Relaxed structures: GaAlNAs

Biaxial strain was applied to GaAlNAs in the (0001) plane. Positive strain is tensile. Indices refer to the conventional cell of the ordered crystal (P3m1). The atoms and the rest of the lattice relaxed, so that the only stress is the imposed one.

GaAlNAs (P3m1), -0.8% biaxial strain in the (0001) plane, relaxed in PBEsol (Quantum ESPRESSO):
{"group": "P3m1", "cell": {"a": 3.536, "c": 6.013}, "sites": [["Al", "1a", 0, 0, 0.0567], ["As", "1b", "1/3", "2/3", 0.8648], ["Ga", "1b", "1/3", "2/3", 0.4587], ["N", "1a", 0, 0, 0.3698]]}

GaAlNAs (P3m1), -1.6% biaxial strain in the (0001) plane, relaxed in PBEsol (Quantum ESPRESSO):
{"group": "P3m1", "cell": {"a": 3.507, "c": 6.037}, "sites": [["Al", "1a", 0, 0, 0.0577], ["As", "1b", "1/3", "2/3", 0.8636], ["Ga", "1b", "1/3", "2/3", 0.4592], ["N", "1a", 0, 0, 0.3695]]}

GaAlNAs (P3m1), -2.4% biaxial strain in the (0001) plane, relaxed in PBEsol (Quantum ESPRESSO):
{"group": "P3m1", "cell": {"a": 3.479, "c": 6.062}, "sites": [["Al", "1a", 0, 0, 0.0587], ["As", "1b", "1/3", "2/3", 0.8624], ["Ga", "1b", "1/3", "2/3", 0.4597], ["N", "1a", 0, 0, 0.3693]]}

GaAlNAs (P3m1), -2.4% biaxial strain in the (0001) plane, other dimensions held, relaxed in PBEsol (Quantum ESPRESSO):
{"group": "P3m1", "cell": {"a": 3.479, "c": 5.989}, "sites": [["Al", "1a", 0, 0, 0.0579], ["As", "1b", "1/3", "2/3", 0.8625], ["Ga", "1b", "1/3", "2/3", 0.459], ["N", "1a", 0, 0, 0.3706]]}
